K5LiAs2 (R-3m)

This crystal was derived from K5LiSb2 (R-3m) by replacing Sb by As.

How was it computed?
We optimised the atoms and lattice with plane-wave PBEsol in GPAW, keeping the symmetry. For comparison we relaxed it with the hybrid HSE06 (VASP), the machine-learned potential MACE-MPA-0 and r2SCAN (GPAW).

Computing times, on virtual CPUs of a shared Intel Xeon server
Method | k-points | One run
PBEsol (GPAW) | 5×5×5 | 4.8 min on 2 CPUs
r2SCAN (GPAW) | 5×5×5 | 13 min on 8 CPUs
HSE03 (VASP) | 3×3×3 | not given
HSE06 (VASP) | 3×3×3 | not given
MACE-MPA-0 | n/a | under 1 s on 1 CPU
One run is the wall time to compute the 8-atom cell from scratch, at fixed geometry with those k-points, plus any analysis of its bands, orbitals and charges, which differs between methods. Semilocal runs correct the energies, forces and stresses of HSE03 (VASP) and HSE06 (VASP) for a coarse k-mesh, and a single run's time leaves them out.

The HSE06 k-mesh is coarse, which can put its gap about 0.05 eV off.

Where are the atoms?
The crystal is trigonal (R-3m). Its primitive cell in fractional coordinates:
a, b, c = 5.662, 5.662, 9.736 Å; α, β, γ = 106.9°, 106.9°, 60°
Li 0.5 0.5 0.5
K 0 0 0
K 0.1271 0.1271 0.3813
K 0.8729 0.8729 0.6187
K 0.2833 0.2833 0.85
K 0.7167 0.7167 0.15
As 0.4106 0.4106 0.2318
As 0.5894 0.5894 0.7682

What does the calculation predict?
Property | Method and value
Band gap (eV) | PBEsol gives 0.50, HSE06 gives 1.04, r2SCAN gives 0.97
Formation energy (eV/atom) | PBEsol gives −0.364, HSE06 gives −0.424, MACE-MPA-0 gives −0.364
Volume per atom (Å³) | PBEsol gives 31.82, HSE06 gives 32.76, MACE-MPA-0 gives 33.18, r2SCAN gives 32.29
Bulk modulus (GPa) | PBEsol gives 16, MACE-MPA-0 gives 15, r2SCAN gives 16
Harmonic-mean electron mass (m_e) | HSE06 gives 0.167
Shear modulus (GPa) | PBEsol gives 7, MACE-MPA-0 gives 7, r2SCAN gives 7
Debye temperature from elasticity (K) | PBEsol gives 180, MACE-MPA-0 gives 187, r2SCAN gives 179

In PBEsol the gap is indirect; the valence edge is mainly As p; the conduction edge is mainly As s and K s.

What is known of its stability?
At 0 K, PBEsol in the program VASP finds no imaginary vibration at the zone centre.